Relaxed structures: Cd3MgS2Te2

Biaxial strain was applied to Cd3MgS2Te2 in the (100) plane. Positive strain is tensile. Indices refer to the conventional cell of the ordered crystal (Pmm2). On the tetragonal axes of the simpler crystal in which Mg and Cd aren't told apart, (100) is of the type {100}. The atoms and the rest of the lattice relaxed, so that the only stress is the imposed one.

Cd3MgS2Te2 (Pmm2), relaxed in r2SCAN (VASP):
{"group": "Pmm2", "cell": {"a": 4.402, "b": 4.416, "c": 12.094}, "sites": [["Cd", "1a", 0, 0, 0.0052], ["Cd", "1a", 0, 0, 0.4953], ["Cd", "1d", 0.5, 0.5, 0.7824], ["Mg", "1d", 0.5, 0.5, 0.2141], ["S", "1b", 0, 0.5, 0.1166], ["S", "1c", 0.5, 0, 0.8952], ["Te", "1b", 0, 0.5, 0.6393], ["Te", "1c", 0.5, 0, 0.3518]]}

Cd3MgS2Te2 (Pmm2), relaxed in BLYP+D3 (SIESTA):
{"group": "Pmm2", "cell": {"a": 4.41, "b": 4.423, "c": 11.955}, "sites": [["Cd", "1a", 0, 0, 0.0046], ["Cd", "1a", 0, 0, 0.495], ["Cd", "1d", 0.5, 0.5, 0.7836], ["Mg", "1d", 0.5, 0.5, 0.2152], ["S", "1b", 0, 0.5, 0.1166], ["S", "1c", 0.5, 0, 0.8949], ["Te", "1b", 0, 0.5, 0.64], ["Te", "1c", 0.5, 0, 0.3502]]}

Cd3MgS2Te2 (Pmm2), -1.6% biaxial strain in the (100) plane, relaxed in r2SCAN (VASP):
{"group": "Pmm2", "cell": {"a": 4.331, "b": 4.487, "c": 11.901}, "sites": [["Cd", "1a", 0, 0, 0.0072], ["Cd", "1a", 0, 0, 0.4971], ["Cd", "1d", 0.5, 0.5, 0.7852], ["Mg", "1d", 0.5, 0.5, 0.2149], ["S", "1b", 0, 0.5, 0.1146], ["S", "1c", 0.5, 0, 0.8938], ["Te", "1b", 0, 0.5, 0.6379], ["Te", "1c", 0.5, 0, 0.3493]]}

Cd3MgS2Te2 (Pmm2), -1.6% biaxial strain in the (100) plane, relaxed in PBEsol (VASP):
{"group": "Pmm2", "cell": {"a": 4.306, "b": 4.445, "c": 11.814}, "sites": [["Cd", "1a", 0, 0, 0.0063], ["Cd", "1a", 0, 0, 0.498], ["Cd", "1d", 0.5, 0.5, 0.7848], ["Mg", "1d", 0.5, 0.5, 0.2146], ["S", "1b", 0, 0.5, 0.1134], ["S", "1c", 0.5, 0, 0.8933], ["Te", "1b", 0, 0.5, 0.6383], ["Te", "1c", 0.5, 0, 0.3513]]}

Cd3MgS2Te2 (Pmm2), -1.6% biaxial strain in the (100) plane, relaxed in BLYP+D3 (SIESTA):
{"group": "Pmm2", "cell": {"a": 4.34, "b": 4.507, "c": 11.764}, "sites": [["Cd", "1a", 0, 0, 0.0071], ["Cd", "1a", 0, 0, 0.4971], ["Cd", "1d", 0.5, 0.5, 0.7868], ["Mg", "1d", 0.5, 0.5, 0.2162], ["S", "1b", 0, 0.5, 0.114], ["S", "1c", 0.5, 0, 0.8932], ["Te", "1b", 0, 0.5, 0.6383], ["Te", "1c", 0.5, 0, 0.3472]]}

Cd3MgS2Te2 (Pmm2), -0.8% biaxial strain in the (100) plane, relaxed in r2SCAN (VASP):
{"group": "Pmm2", "cell": {"a": 4.366, "b": 4.451, "c": 11.997}, "sites": [["Cd", "1a", 0, 0, 0.0062], ["Cd", "1a", 0, 0, 0.4962], ["Cd", "1d", 0.5, 0.5, 0.7838], ["Mg", "1d", 0.5, 0.5, 0.2145], ["S", "1b", 0, 0.5, 0.1156], ["S", "1c", 0.5, 0, 0.8946], ["Te", "1b", 0, 0.5, 0.6387], ["Te", "1c", 0.5, 0, 0.3506]]}

Cd3MgS2Te2 (Pmm2), -0.8% biaxial strain in the (100) plane, relaxed in PBEsol (VASP):
{"group": "Pmm2", "cell": {"a": 4.341, "b": 4.408, "c": 11.91}, "sites": [["Cd", "1a", 0, 0, 0.0052], ["Cd", "1a", 0, 0, 0.497], ["Cd", "1d", 0.5, 0.5, 0.7834], ["Mg", "1d", 0.5, 0.5, 0.2142], ["S", "1b", 0, 0.5, 0.1145], ["S", "1c", 0.5, 0, 0.894], ["Te", "1b", 0, 0.5, 0.6391], ["Te", "1c", 0.5, 0, 0.3526]]}

Cd3MgS2Te2 (Pmm2), -0.8% biaxial strain in the (100) plane, relaxed in BLYP+D3 (SIESTA):
{"group": "Pmm2", "cell": {"a": 4.375, "b": 4.465, "c": 11.86}, "sites": [["Cd", "1a", 0, 0, 0.0058], ["Cd", "1a", 0, 0, 0.496], ["Cd", "1d", 0.5, 0.5, 0.7852], ["Mg", "1d", 0.5, 0.5, 0.2156], ["S", "1b", 0, 0.5, 0.1153], ["S", "1c", 0.5, 0, 0.8941], ["Te", "1b", 0, 0.5, 0.6392], ["Te", "1c", 0.5, 0, 0.3487]]}

Cd3MgS2Te2 (Pmm2), +0.8% biaxial strain in the (100) plane, relaxed in r2SCAN (VASP):
{"group": "Pmm2", "cell": {"a": 4.382, "b": 4.437, "c": 12.191}, "sites": [["Cd", "1a", 0, 0, 0.5055], ["Cd", "1a", 0, 0, 0.9957], ["Cd", "1d", 0.5, 0.5, 0.2188], ["Mg", "1d", 0.5, 0.5, 0.7861], ["S", "1b", 0, 0.5, 0.1042], ["S", "1c", 0.5, 0, 0.8825], ["Te", "1b", 0, 0.5, 0.6471], ["Te", "1c", 0.5, 0, 0.36]]}

Cd3MgS2Te2 (Pmm2), +0.8% biaxial strain in the (100) plane, relaxed in PBEsol (VASP):
{"group": "Pmm2", "cell": {"a": 4.339, "b": 4.411, "c": 12.102}, "sites": [["Cd", "1a", 0, 0, 0.5047], ["Cd", "1a", 0, 0, 0.9967], ["Cd", "1d", 0.5, 0.5, 0.2192], ["Mg", "1d", 0.5, 0.5, 0.7864], ["S", "1b", 0, 0.5, 0.1047], ["S", "1c", 0.5, 0, 0.8837], ["Te", "1b", 0, 0.5, 0.645], ["Te", "1c", 0.5, 0, 0.3596]]}

Cd3MgS2Te2 (Pmm2), +0.8% biaxial strain in the (100) plane, relaxed in BLYP+D3 (SIESTA):
{"group": "Pmm2", "cell": {"a": 4.384, "b": 4.446, "c": 12.051}, "sites": [["Cd", "1a", 0, 0, 0.506], ["Cd", "1a", 0, 0, 0.9966], ["Cd", "1d", 0.5, 0.5, 0.2178], ["Mg", "1d", 0.5, 0.5, 0.7852], ["S", "1b", 0, 0.5, 0.1044], ["S", "1c", 0.5, 0, 0.8823], ["Te", "1b", 0, 0.5, 0.6483], ["Te", "1c", 0.5, 0, 0.3593]]}

Cd3MgS2Te2 (Pmm2), +1.6% biaxial strain in the (100) plane, relaxed in r2SCAN (VASP):
{"group": "Pmm2", "cell": {"a": 4.35, "b": 4.472, "c": 12.288}, "sites": [["Cd", "1a", 0, 0, 0.5062], ["Cd", "1a", 0, 0, 0.9966], ["Cd", "1d", 0.5, 0.5, 0.22], ["Mg", "1d", 0.5, 0.5, 0.7863], ["S", "1b", 0, 0.5, 0.1037], ["S", "1c", 0.5, 0, 0.8818], ["Te", "1b", 0, 0.5, 0.646], ["Te", "1c", 0.5, 0, 0.3594]]}

Cd3MgS2Te2 (Pmm2), +1.6% biaxial strain in the (100) plane, relaxed in PBEsol (VASP):
{"group": "Pmm2", "cell": {"a": 4.307, "b": 4.446, "c": 12.198}, "sites": [["Cd", "1a", 0, 0, 0.5054], ["Cd", "1a", 0, 0, 0.9976], ["Cd", "1d", 0.5, 0.5, 0.2203], ["Mg", "1d", 0.5, 0.5, 0.7867], ["S", "1b", 0, 0.5, 0.1042], ["S", "1c", 0.5, 0, 0.8829], ["Te", "1b", 0, 0.5, 0.6439], ["Te", "1c", 0.5, 0, 0.3589]]}

Cd3MgS2Te2 (Pmm2), +1.6% biaxial strain in the (100) plane, relaxed in BLYP+D3 (SIESTA):
{"group": "Pmm2", "cell": {"a": 4.345, "b": 4.481, "c": 12.147}, "sites": [["Cd", "1a", 0, 0, 0.5069], ["Cd", "1a", 0, 0, 0.9977], ["Cd", "1d", 0.5, 0.5, 0.219], ["Mg", "1d", 0.5, 0.5, 0.7859], ["S", "1b", 0, 0.5, 0.1035], ["S", "1c", 0.5, 0, 0.8813], ["Te", "1b", 0, 0.5, 0.6471], ["Te", "1c", 0.5, 0, 0.3585]]}

Cd3MgS2Te2 (Pmm2), +1.6% biaxial strain in the (100) plane, other dimensions held, relaxed in r2SCAN (VASP):
{"group": "Pmm2", "cell": {"a": 4.416, "b": 4.472, "c": 12.288}, "sites": [["Cd", "1a", 0, 0, 0.5053], ["Cd", "1a", 0, 0, 0.996], ["Cd", "1d", 0.5, 0.5, 0.2191], ["Mg", "1d", 0.5, 0.5, 0.7858], ["S", "1b", 0, 0.5, 0.1044], ["S", "1c", 0.5, 0, 0.8828], ["Te", "1b", 0, 0.5, 0.6467], ["Te", "1c", 0.5, 0, 0.36]]}

Cd3MgS2Te2 (Pmm2), +1.6% biaxial strain in the (100) plane, other dimensions held, relaxed in PBEsol (VASP):
{"group": "Pmm2", "cell": {"a": 4.373, "b": 4.446, "c": 12.198}, "sites": [["Cd", "1a", 0, 0, 0.5044], ["Cd", "1a", 0, 0, 0.997], ["Cd", "1d", 0.5, 0.5, 0.2194], ["Mg", "1d", 0.5, 0.5, 0.786], ["S", "1b", 0, 0.5, 0.105], ["S", "1c", 0.5, 0, 0.884], ["Te", "1b", 0, 0.5, 0.6446], ["Te", "1c", 0.5, 0, 0.3595]]}

Cd3MgS2Te2 (Pmm2), +1.6% biaxial strain in the (100) plane, other dimensions held, relaxed in BLYP+D3 (SIESTA):
{"group": "Pmm2", "cell": {"a": 4.423, "b": 4.481, "c": 12.147}, "sites": [["Cd", "1a", 0, 0, 0.5057], ["Cd", "1a", 0, 0, 0.9969], ["Cd", "1d", 0.5, 0.5, 0.2175], ["Mg", "1d", 0.5, 0.5, 0.7854], ["S", "1b", 0, 0.5, 0.1044], ["S", "1c", 0.5, 0, 0.8829], ["Te", "1b", 0, 0.5, 0.6482], ["Te", "1c", 0.5, 0, 0.3589]]}
